Trigonal CoTi2Cu2 from first principles

This crystal was built from CoNi2Cu2 (P-3m1) by replacing Ni by Ti.

The geometry is from PBEsol (GPAW, 650 eV cutoff) under symmetry constraints. Single-point runs followed with v2-sregTM (VASP). Values from the machine-learned potential MACE-MPA-0 and r2SCAN (VASP) follow a separate relaxation.

Computing times, on virtual CPUs of a shared Intel Xeon server
Method | k-points | One run
PBEsol (GPAW) | 18×18×4 | 4.3 min on 8 CPUs
v2-sregTM (VASP) | 18×18×4 | not given
r2SCAN (VASP) | 18×18×4 | not given
MACE-MPA-0 | n/a | under 1 s on 1 CPU
PBEsol+DMFT (w2dynamics) | 22×22×6 | not given
One run is the wall time to compute the 5-atom cell from scratch, at fixed geometry with those k-points, plus any analysis of its bands, orbitals and charges, which differs between methods. DMFT's k-points and times are for primitive cells, which can have fewer atoms, and one run covers its bands and all the iterations of its loop.

A machine-learned potential finds that this structure, once disturbed, distorts and gains at least 185 meV per atom. v2-sregTM is a simplified and regularised form of Tao and Mo's meta-GGA. The density of states is a broadened average over interpolated bands, and can be 20% or more from the value at the Fermi level itself. The spins were started parallel, and another order may lie lower.

Property | Method and value
Formation energy (eV/atom) | PBEsol gives 0.051, MACE-MPA-0 gives 0.001
Spin moment per atom (μB) | PBEsol gives 0.07, v2-sregTM gives 0.17, r2SCAN gives 0.34
Volume per atom (Å³) | PBEsol gives 13.13, MACE-MPA-0 gives 13.45
Density of states at E_F (states/eV per atom) | PBEsol gives 1.07, v2-sregTM gives 1.04, r2SCAN gives 0.90

It has no band gap in PBEsol, and the states at the Fermi level are mainly Ti d and Co d. Dynamical mean-field theory (PBEsol+DMFT in w2dynamics; U = 7.3 eV and J = 0.88 eV on Co d; U = 3.7 eV and J = 0.57 eV on Ti d) describes the paramagnet at 600 K. Such results depend on U and J. The paramagnet is a Fermi liquid. It has a mass enhancement of 1.4 and no large unscreened d moment.

At 0 K, MACE-MPA-0 finds it unstable against strain. In PBEsol it is unstable against its elements.

The crystal is trigonal, P-3m1 (No. 164), with a = 2.716 Å, c = 10.279 Å. Its sites are Co 1a (0, 0, 0); Ti 2d (1/3, 2/3, 0.1933); Cu 2d (2/3, 1/3, 0.4030).